Relaxed structures: CuNiP

In CuNiP, one Ni atom in 8 was replaced by Co, Zn or Au. All runs used one cell of 24 atoms, in which the atoms and the lattice relaxed.

CuNiP (F-43m), relaxed in PBEsol:
{"group": "F-43m", "cell": {"a": 5.292}, "sites": [["Cu", "4b", 0, 0, 0.5], ["Ni", "4a", 0, 0, 0], ["P", "4d", 0.25, 0.25, 0.75]]}

Co substituting for Ni in CuNiP (F-43m), 1 in 8, relaxed in r2SCAN:
{"group": "F-43m", "cell": {"a": 10.622}, "sites": [["Co", "4a", 0, 0, 0], ["Cu", "4c", 0.25, 0.25, 0.25], ["Cu", "4d", 0.25, 0.25, 0.75], ["Cu", "24f", 0, 0, 0.2501], ["Ni", "4b", 0, 0, 0.5], ["Ni", "24g", 0.0012, 0.25, 0.25], ["P", "16e", 0.1234, 0.1234, 0.1234], ["P", "16e", 0.1251, 0.1251, 0.6251]]}

Co substituting for Ni in CuNiP (F-43m), 1 in 8, relaxed in PBEsol:
{"group": "F-43m", "cell": {"a": 10.57}, "sites": [["Co", "4a", 0, 0, 0], ["Cu", "4c", 0.25, 0.25, 0.25], ["Cu", "4d", 0.25, 0.25, 0.75], ["Cu", "24f", 0, 0, 0.25], ["Ni", "4b", 0, 0, 0.5], ["Ni", "24g", 0.0011, 0.25, 0.25], ["P", "16e", 0.1235, 0.1235, 0.1235], ["P", "16e", 0.1251, 0.1251, 0.6251]]}

Zn substituting for Ni in CuNiP (F-43m), 1 in 8, relaxed in r2SCAN:
{"group": "F-43m", "cell": {"a": 10.703}, "sites": [["Cu", "4c", 0.25, 0.25, 0.25], ["Cu", "4d", 0.25, 0.25, 0.75], ["Cu", "24f", 0, 0, 0.2522], ["Ni", "4b", 0, 0, 0.5], ["Ni", "24g", 0.0026, 0.25, 0.75], ["P", "16e", 0.1252, 0.1252, 0.6252], ["P", "16e", 0.129, 0.129, 0.129], ["Zn", "4a", 0, 0, 0]]}

Zn substituting for Ni in CuNiP (F-43m), 1 in 8, relaxed in PBEsol:
{"group": "F-43m", "cell": {"a": 10.648}, "sites": [["Cu", "4c", 0.25, 0.25, 0.25], ["Cu", "4d", 0.25, 0.25, 0.75], ["Cu", "24f", 0, 0, 0.2518], ["Ni", "4b", 0, 0, 0.5], ["Ni", "24g", 0.0026, 0.25, 0.75], ["P", "16e", 0.1251, 0.1251, 0.6251], ["P", "16e", 0.1291, 0.1291, 0.1291], ["Zn", "4a", 0, 0, 0]]}

Au substituting for Ni in CuNiP (F-43m), 1 in 8, relaxed in r2SCAN:
{"group": "F-43m", "cell": {"a": 10.759}, "sites": [["Au", "4a", 0, 0, 0], ["Cu", "4c", 0.25, 0.25, 0.25], ["Cu", "4d", 0.25, 0.25, 0.75], ["Cu", "24f", 0, 0, 0.2546], ["Ni", "4b", 0, 0, 0.5], ["Ni", "24g", 0.0013, 0.25, 0.75], ["P", "16e", 0.1255, 0.1255, 0.6255], ["P", "16e", 0.1317, 0.1317, 0.1317]]}

Au substituting for Ni in CuNiP (F-43m), 1 in 8, relaxed in PBEsol:
{"group": "F-43m", "cell": {"a": 10.7}, "sites": [["Au", "4a", 0, 0, 0], ["Cu", "4c", 0.25, 0.25, 0.25], ["Cu", "4d", 0.25, 0.25, 0.75], ["Cu", "24f", 0, 0, 0.2543], ["Ni", "4b", 0, 0, 0.5], ["Ni", "24g", 0.0016, 0.25, 0.75], ["P", "16e", 0.1255, 0.1255, 0.6255], ["P", "16e", 0.1315, 0.1315, 0.1315]]}
